Relaxed structures: Ga2Al3P4As

Biaxial strain was applied to Ga2Al3P4As in the (010) plane. Positive strain is tensile. Indices refer to the conventional cell of the ordered crystal (Imm2). On the tetragonal axes of the simpler crystal in which Al and Ga aren't told apart, (010) is of the type {100}. The atoms and the rest of the lattice relaxed, so that the only stress is the imposed one.

Ga2Al3P4As (Imm2), relaxed in LDA (VASP):
{"group": "Imm2", "cell": {"a": 3.865, "b": 3.866, "c": 27.302}, "sites": [["Al", "2a", 0, 0, 0.1979], ["Al", "2a", 0, 0, 0.4034], ["Al", "2a", 0, 0, 0.7972], ["As", "2b", 0, 0.5, 0.8503], ["Ga", "2a", 0, 0, 0.002], ["Ga", "2a", 0, 0, 0.5995], ["P", "2b", 0, 0.5, 0.0507], ["P", "2b", 0, 0.5, 0.2475], ["P", "2b", 0, 0.5, 0.4529], ["P", "2b", 0, 0.5, 0.6485]]}

Ga2Al3P4As (Imm2), relaxed in r2SCAN+D4 (our DFT code):
{"group": "Imm2", "cell": {"a": 3.882, "b": 3.883, "c": 27.428}, "sites": [["Al", "2b", 0, 0.5, 0.1982], ["Al", "2b", 0, 0.5, 0.4031], ["Al", "2b", 0, 0.5, 0.7973], ["As", "2a", 0, 0, 0.8502], ["Ga", "2b", 0, 0.5, 0.0017], ["Ga", "2b", 0, 0.5, 0.5997], ["P", "2a", 0, 0, 0.0507], ["P", "2a", 0, 0, 0.2477], ["P", "2a", 0, 0, 0.4523], ["P", "2a", 0, 0, 0.649]]}

Ga2Al3P4As (Imm2), -2.4% biaxial strain in the (010) plane, relaxed in r2SCAN (our DFT code):
{"group": "Imm2", "cell": {"a": 3.802, "b": 3.954, "c": 26.861}, "sites": [["Al", "2b", 0, 0.5, 0.1989], ["Al", "2b", 0, 0.5, 0.4037], ["Al", "2b", 0, 0.5, 0.7978], ["As", "2a", 0, 0, 0.8495], ["Ga", "2b", 0, 0.5, 0.0023], ["Ga", "2b", 0, 0.5, 0.6004], ["P", "2a", 0, 0, 0.0502], ["P", "2a", 0, 0, 0.2471], ["P", "2a", 0, 0, 0.4517], ["P", "2a", 0, 0, 0.6485]]}

Ga2Al3P4As (Imm2), -2.4% biaxial strain in the (010) plane, relaxed in PBEsol (our DFT code):
{"group": "Imm2", "cell": {"a": 3.796, "b": 3.953, "c": 26.809}, "sites": [["Al", "2b", 0, 0.5, 0.1988], ["Al", "2b", 0, 0.5, 0.4039], ["Al", "2b", 0, 0.5, 0.7977], ["As", "2a", 0, 0, 0.8495], ["Ga", "2b", 0, 0.5, 0.0025], ["Ga", "2b", 0, 0.5, 0.6004], ["P", "2a", 0, 0, 0.0502], ["P", "2a", 0, 0, 0.2468], ["P", "2a", 0, 0, 0.4519], ["P", "2a", 0, 0, 0.6482]]}

Ga2Al3P4As (Imm2), -2.4% biaxial strain in the (010) plane, relaxed in LDA (VASP):
{"group": "Imm2", "cell": {"a": 3.772, "b": 3.929, "c": 26.647}, "sites": [["Al", "2a", 0, 0, 0.1986], ["Al", "2a", 0, 0, 0.4042], ["Al", "2a", 0, 0, 0.7977], ["As", "2b", 0, 0.5, 0.8495], ["Ga", "2a", 0, 0, 0.0026], ["Ga", "2a", 0, 0, 0.6003], ["P", "2b", 0, 0.5, 0.0502], ["P", "2b", 0, 0.5, 0.2467], ["P", "2b", 0, 0.5, 0.4522], ["P", "2b", 0, 0.5, 0.6479]]}

Ga2Al3P4As (Imm2), -1.2% biaxial strain in the (010) plane, relaxed in r2SCAN (our DFT code):
{"group": "Imm2", "cell": {"a": 3.849, "b": 3.924, "c": 27.191}, "sites": [["Al", "2a", 0, 0, 0.1986], ["Al", "2a", 0, 0, 0.4033], ["Al", "2a", 0, 0, 0.7975], ["As", "2b", 0, 0.5, 0.8499], ["Ga", "2a", 0, 0, 0.002], ["Ga", "2a", 0, 0, 0.6001], ["P", "2b", 0, 0.5, 0.0505], ["P", "2b", 0, 0.5, 0.2474], ["P", "2b", 0, 0.5, 0.452], ["P", "2b", 0, 0.5, 0.6488]]}

Ga2Al3P4As (Imm2), -1.2% biaxial strain in the (010) plane, relaxed in PBEsol (our DFT code):
{"group": "Imm2", "cell": {"a": 3.843, "b": 3.92, "c": 27.139}, "sites": [["Al", "2a", 0, 0, 0.1984], ["Al", "2a", 0, 0, 0.4035], ["Al", "2a", 0, 0, 0.7974], ["As", "2b", 0, 0.5, 0.8499], ["Ga", "2a", 0, 0, 0.0021], ["Ga", "2a", 0, 0, 0.6], ["P", "2b", 0, 0.5, 0.0505], ["P", "2b", 0, 0.5, 0.2473], ["P", "2b", 0, 0.5, 0.4523], ["P", "2b", 0, 0.5, 0.6486]]}

Ga2Al3P4As (Imm2), -1.2% biaxial strain in the (010) plane, relaxed in LDA (VASP):
{"group": "Imm2", "cell": {"a": 3.819, "b": 3.896, "c": 26.975}, "sites": [["Al", "2b", 0, 0.5, 0.1982], ["Al", "2b", 0, 0.5, 0.4038], ["Al", "2b", 0, 0.5, 0.7974], ["As", "2a", 0, 0, 0.85], ["Ga", "2b", 0, 0.5, 0.0023], ["Ga", "2b", 0, 0.5, 0.5999], ["P", "2a", 0, 0, 0.0505], ["P", "2a", 0, 0, 0.2471], ["P", "2a", 0, 0, 0.4526], ["P", "2a", 0, 0, 0.6482]]}

Ga2Al3P4As (Imm2), +1.2% biaxial strain in the (010) plane, relaxed in r2SCAN (our DFT code):
{"group": "Imm2", "cell": {"a": 3.871, "b": 3.942, "c": 27.852}, "sites": [["Al", "2b", 0, 0.5, 0.2029], ["Al", "2b", 0, 0.5, 0.5973], ["Al", "2b", 0, 0.5, 0.8019], ["As", "2a", 0, 0, 0.6496], ["Ga", "2b", 0, 0.5, 0.4005], ["Ga", "2b", 0, 0.5, 0.9986], ["P", "2a", 0, 0, 0.0475], ["P", "2a", 0, 0, 0.252], ["P", "2a", 0, 0, 0.4491], ["P", "2a", 0, 0, 0.8507]]}

Ga2Al3P4As (Imm2), +1.2% biaxial strain in the (010) plane, relaxed in PBEsol (our DFT code):
{"group": "Imm2", "cell": {"a": 3.863, "b": 3.936, "c": 27.798}, "sites": [["Al", "2b", 0, 0.5, 0.2031], ["Al", "2b", 0, 0.5, 0.5971], ["Al", "2b", 0, 0.5, 0.8021], ["As", "2a", 0, 0, 0.6495], ["Ga", "2b", 0, 0.5, 0.4006], ["Ga", "2b", 0, 0.5, 0.9985], ["P", "2a", 0, 0, 0.0472], ["P", "2a", 0, 0, 0.2521], ["P", "2a", 0, 0, 0.449], ["P", "2a", 0, 0, 0.8509]]}

Ga2Al3P4As (Imm2), +1.2% biaxial strain in the (010) plane, relaxed in LDA (VASP):
{"group": "Imm2", "cell": {"a": 3.839, "b": 3.912, "c": 27.63}, "sites": [["Al", "2a", 0, 0, 0.2031], ["Al", "2a", 0, 0, 0.5969], ["Al", "2a", 0, 0, 0.8023], ["As", "2b", 0, 0.5, 0.6494], ["Ga", "2a", 0, 0, 0.4007], ["Ga", "2a", 0, 0, 0.9983], ["P", "2b", 0, 0.5, 0.0469], ["P", "2b", 0, 0.5, 0.2522], ["P", "2b", 0, 0.5, 0.449], ["P", "2b", 0, 0.5, 0.8512]]}

Ga2Al3P4As (Imm2), +2.4% biaxial strain in the (010) plane, relaxed in r2SCAN (our DFT code):
{"group": "Imm2", "cell": {"a": 3.85, "b": 3.989, "c": 28.182}, "sites": [["Al", "2b", 0, 0.5, 0.2031], ["Al", "2b", 0, 0.5, 0.5975], ["Al", "2b", 0, 0.5, 0.8021], ["As", "2a", 0, 0, 0.6494], ["Ga", "2b", 0, 0.5, 0.4006], ["Ga", "2b", 0, 0.5, 0.9988], ["P", "2a", 0, 0, 0.0474], ["P", "2a", 0, 0, 0.2517], ["P", "2a", 0, 0, 0.4489], ["P", "2a", 0, 0, 0.8505]]}

Ga2Al3P4As (Imm2), +2.4% biaxial strain in the (010) plane, relaxed in PBEsol (our DFT code):
{"group": "Imm2", "cell": {"a": 3.839, "b": 3.983, "c": 28.128}, "sites": [["Al", "2b", 0, 0.5, 0.2032], ["Al", "2b", 0, 0.5, 0.5973], ["Al", "2b", 0, 0.5, 0.8023], ["As", "2a", 0, 0, 0.6493], ["Ga", "2b", 0, 0.5, 0.4008], ["Ga", "2b", 0, 0.5, 0.9987], ["P", "2a", 0, 0, 0.047], ["P", "2a", 0, 0, 0.2518], ["P", "2a", 0, 0, 0.4489], ["P", "2a", 0, 0, 0.8506]]}

Ga2Al3P4As (Imm2), +2.4% biaxial strain in the (010) plane, relaxed in LDA (VASP):
{"group": "Imm2", "cell": {"a": 3.815, "b": 3.958, "c": 27.958}, "sites": [["Al", "2a", 0, 0, 0.2032], ["Al", "2a", 0, 0, 0.5971], ["Al", "2a", 0, 0, 0.8025], ["As", "2b", 0, 0.5, 0.6491], ["Ga", "2a", 0, 0, 0.401], ["Ga", "2a", 0, 0, 0.9986], ["P", "2b", 0, 0.5, 0.0467], ["P", "2b", 0, 0.5, 0.2519], ["P", "2b", 0, 0.5, 0.4489], ["P", "2b", 0, 0.5, 0.851]]}

Ga2Al3P4As (Imm2), +2.4% biaxial strain in the (010) plane, relaxed in r2SCAN+D4 (our DFT code):
{"group": "Imm2", "cell": {"a": 3.835, "b": 3.976, "c": 28.086}, "sites": [["Al", "2b", 0, 0.5, 0.2031], ["Al", "2b", 0, 0.5, 0.5975], ["Al", "2b", 0, 0.5, 0.8022], ["As", "2a", 0, 0, 0.6493], ["Ga", "2b", 0, 0.5, 0.4007], ["Ga", "2b", 0, 0.5, 0.9988], ["P", "2a", 0, 0, 0.0473], ["P", "2a", 0, 0, 0.2517], ["P", "2a", 0, 0, 0.4489], ["P", "2a", 0, 0, 0.8505]]}

Ga2Al3P4As (Imm2), +2.4% biaxial strain in the (010) plane, other dimensions held, relaxed in r2SCAN (our DFT code):
{"group": "Imm2", "cell": {"a": 3.896, "b": 3.989, "c": 28.182}, "sites": [["Al", "2a", 0, 0, 0.2029], ["Al", "2a", 0, 0, 0.5974], ["Al", "2a", 0, 0, 0.8019], ["As", "2b", 0, 0.5, 0.6495], ["Ga", "2a", 0, 0, 0.4005], ["Ga", "2a", 0, 0, 0.9987], ["P", "2b", 0, 0.5, 0.0475], ["P", "2b", 0, 0.5, 0.2519], ["P", "2b", 0, 0.5, 0.4491], ["P", "2b", 0, 0.5, 0.8506]]}

Ga2Al3P4As (Imm2), +2.4% biaxial strain in the (010) plane, other dimensions held, relaxed in PBEsol (our DFT code):
{"group": "Imm2", "cell": {"a": 3.89, "b": 3.983, "c": 28.128}, "sites": [["Al", "2a", 0, 0, 0.2031], ["Al", "2a", 0, 0, 0.5972], ["Al", "2a", 0, 0, 0.8021], ["As", "2b", 0, 0.5, 0.6495], ["Ga", "2a", 0, 0, 0.4006], ["Ga", "2a", 0, 0, 0.9985], ["P", "2b", 0, 0.5, 0.0473], ["P", "2b", 0, 0.5, 0.252], ["P", "2b", 0, 0.5, 0.449], ["P", "2b", 0, 0.5, 0.8508]]}

Ga2Al3P4As (Imm2), +2.4% biaxial strain in the (010) plane, other dimensions held, relaxed in LDA (VASP):
{"group": "Imm2", "cell": {"a": 3.866, "b": 3.958, "c": 27.958}, "sites": [["Al", "2b", 0, 0.5, 0.2031], ["Al", "2b", 0, 0.5, 0.5969], ["Al", "2b", 0, 0.5, 0.8023], ["As", "2a", 0, 0, 0.6494], ["Ga", "2b", 0, 0.5, 0.4007], ["Ga", "2b", 0, 0.5, 0.9984], ["P", "2a", 0, 0, 0.0469], ["P", "2a", 0, 0, 0.2521], ["P", "2a", 0, 0, 0.449], ["P", "2a", 0, 0, 0.8511]]}
